Computed properties of FeNiSi8 (Cmmm)

This crystal was built from CoSi4 (I4/mmm) by replacing Co by Fe, then replacing 50% of the Fe by Mn in an ordered pattern, then replacing Mn by Ni.

How was it computed?
We optimised the atoms and lattice with plane-wave PBEsol, keeping the symmetry. For comparison we relaxed it with the hybrid HSE06, the machine-learned potential SevenNet-0 and r2SCAN.

Computing times, on virtual CPUs of a shared Intel Xeon server
Method | k-points | One run
PBEsol | 7×7×7 | 78 s on 1 CPU
r2SCAN | 7×7×7 | 2.7 min on 1 CPU
HSE06 | 7×7×7 | 2.3 min on 6 CPUs
SevenNet-0 | n/a | 2.6 s on 1 CPU
One run is the wall time to compute the 10-atom cell from scratch, at fixed geometry with those k-points, plus any analysis of its bands, orbitals and charges, which differs between methods.

The properties listed below are for a state with no moment on Fe or Ni. HSE06 tends to make a metal's bands too wide and its moments too large, so a GGA is often nearer to measurement. The density of states is a broadened average over interpolated bands, and can be 20% or more from the value at the Fermi level itself.

Where are the atoms?
data_FeNiSi8
_symmetry_space_group_name_H-M 'Cmmm'
_symmetry_Int_Tables_number 65
_cell_length_a 5.289
_cell_length_b 10.155
_cell_length_c 5.226
_cell_angle_alpha 90
_cell_angle_beta 90
_cell_angle_gamma 90
loop_
_atom_site_label
_atom_site_fract_x
_atom_site_fract_y
_atom_site_fract_z
Si1 0.2525 0.1335 0.2506
Ni1 0 0 0
Fe1 0 0.5 0.5

What is known of its stability?
At 0 K, PBEsol finds no imaginary vibration at the zone centre, though SevenNet-0 finds it unstable, with imaginary vibration at the zone centre (down to 31i cm⁻¹).

What does the calculation predict?
Property | PBEsol | HSE06 | SevenNet-0 | r2SCAN
Formation energy (eV/atom) | −0.236 | 0.006 | −0.200 | −0.045
Volume per atom (Å³) | 14.04 | 13.99 | 14.38 | 14.13
Bulk modulus (GPa) | 147 | n/a | 93 | 146
Density of states at E_F (states/eV per atom) | 0.22 | 0.16 | n/a | 0.20
Shear modulus (GPa) | 82 | n/a | 20 | 92
Debye temperature from elasticity (K) | 620 | n/a | 313 | 656

It has no band gap in PBEsol. It has none in HSE06 either.